Hf2ZrInB (P4/mmm)

The starting structure is a calculated one from the Alexandria database (agm001645790).

How was it computed?
We optimised the atoms and lattice with plane-wave r2SCAN in our DFT code, keeping the symmetry. For comparison we relaxed it with PBEsol (our DFT code).

Computing times, on virtual CPUs of a shared AMD EPYC server
Method | k-points | One run
r2SCAN (our DFT code) | 8×8×8 | 38 s on 1 CPU
PBEsol (our DFT code) | 8×8×8 | 30 s on 1 CPU
r2SCAN+SOC (our DFT code) | 8×8×8 | 81 s on 1 CPU
mBEEF (VASP) | 8×8×8 | not given
HSE06 (our DFT code) | 7×7×7 | 64 s on 4 CPUs
One run is the wall time to compute the 5-atom cell from scratch, at fixed geometry with those k-points, plus any analysis of its bands, orbitals and charges, which differs between methods.

The plasma energy is the unscreened one, from the bands' slopes on the Fermi surface, which was sampled on a fine grid of its own, and not on the k-mesh. It is not the plasmon's energy, which is shifted by transitions between bands. Among metals that have been measured, Drude fits to optical data mostly come within 10% of such values for simple and noble metals. They are up to about 40% lower for transition metals and their compounds, and lower still for strongly correlated ones. The mean over directions is a root mean square. Spin-orbit coupling can matter with Hf: in tests on metals with 5d elements, it lowered the plasma energy by 5% typically and 17% at most. The resistivity is only the part that phonons cause in a perfect, ordered crystal, by the Boltzmann equation with harmonic phonons and no thermal expansion. In tests, half of 74 compounds measured 1.1 to 2 times r2SCAN's value, or 1.2 to 2.1 times PBEsol's, in part from their defects. A quarter measured more, carbides often several times as much, and a few about a third less than was computed. Spin-orbit coupling is left out, and can matter with Hf: in tests with Ta, W, Re, Ir and Pt, leaving it out put the resistivity 4 to 36% low. The mean over directions is the inverse of the mean conductivity, and is near a polycrystal's value.

Where are the atoms?
The crystal is tetragonal (P4/mmm). Its primitive cell in extended XYZ format, in Å:
5
Lattice="4.5894 0 0 0 4.5894 0 0 0 4.6485" pbc="T T T"
B 0 0 2.324
Zr 0 0 0
In 2.295 2.295 0
Hf 0 2.295 2.324
Hf 2.295 0 2.324

What is known of its stability?
At 0 K, r2SCAN finds no imaginary vibration in a supercell of 135 atoms, though the machine-learned potential SevenNet-0 finds it unstable, with imaginary vibration in a supercell of 40 atoms (down to 41i cm⁻¹).

What does the calculation predict?
Formation energy (eV/atom): r2SCAN gives −0.469, PBEsol gives −0.411
Volume per atom (Å³): r2SCAN gives 19.58, PBEsol gives 19.14
Resistivity from phonons at 300 K (mean over directions), in μΩ cm: r2SCAN gives 48.4, PBEsol gives 56.8
Drude plasma energy (mean over directions), in eV: r2SCAN gives 3.58, PBEsol gives 3.50

It has no band gap in r2SCAN, and the states at the Fermi level are mainly Hf d and Zr d. It has none in HSE06 either.